Computed properties of RbV2O5 (Pmmn)

This crystal was derived from NaV2O5 (Pmn21) by replacing Na by Rb.

PBEsol: plane-wave DFT, gave the structure
HSE03: hybrid DFT, at the PBEsol geometry
MACE-MPA-0: machine-learned potential, relaxed for itself
r2SCAN: meta-GGA DFT, at the PBEsol geometry

Computing times, on virtual CPUs of a shared Intel Xeon (Granite Rapids) server
Method | k-points | One run
PBEsol | 8×6×3 | 1.8 min on 4 CPUs
r2SCAN | 8×6×3 | 2.8 min on 4 CPUs
HSE03 | 4×3×2 | 4.6 min on 4 CPUs
MACE-MPA-0 | n/a | under 1 s on 1 CPU
One run is the wall time to compute the 16-atom cell from scratch, at fixed geometry with those k-points, plus any analysis of its bands, orbitals and charges, which differs between methods.

The cell's proportions changed by 27% as it relaxed. A machine-learned potential finds that this structure, once disturbed, distorts and gains at least 25 meV per atom. Bulk RbV2O5 was computed with parallel spins. At its relaxed geometry under PBEsol, the lower of two antiparallel starts ends about 30 meV per magnetic atom higher, and no other order was tried.

Orthorhombic, Pmmn (No. 59, origin choice 1), with a = 3.659 Å, b = 11.067 Å, c = 6.073 Å
O 2b (0, 1/2, 0.484), 4e (0, 0.1797, 0.498), 4e (0, 0.3563, 0.855)
Rb 2a (0, 0, 0.895)
V 4e (0, 0.3477, 0.590)

Rb has 8 O at 2.86 to 3.13 Å; V has 5 O at 1.61 to 1.94 Å.

At 0 K, PBEsol finds no imaginary vibration at the zone centre, though MACE-MPA-0 finds a vibration that is very soft or unstable.

Property | Method and value
Band gap (eV) | PBEsol gives 0.26, HSE03 gives 1.03, r2SCAN gives 0.55
Formation energy (eV/atom) | PBEsol gives −2.410
Spin moment per atom (μB) | PBEsol gives 0.12, HSE03 gives 0.12, r2SCAN gives 0.12
Volume per atom (Å³) | PBEsol gives 15.37, MACE-MPA-0 gives 16.96
Bulk modulus (GPa) | PBEsol gives 43, MACE-MPA-0 gives 41
Shear modulus (GPa) | PBEsol gives 26, MACE-MPA-0 gives 20
Debye temperature from elasticity (K) | PBEsol gives 359, MACE-MPA-0 gives 320

The PBEsol gap is so narrow that the bands may be crossed or inverted.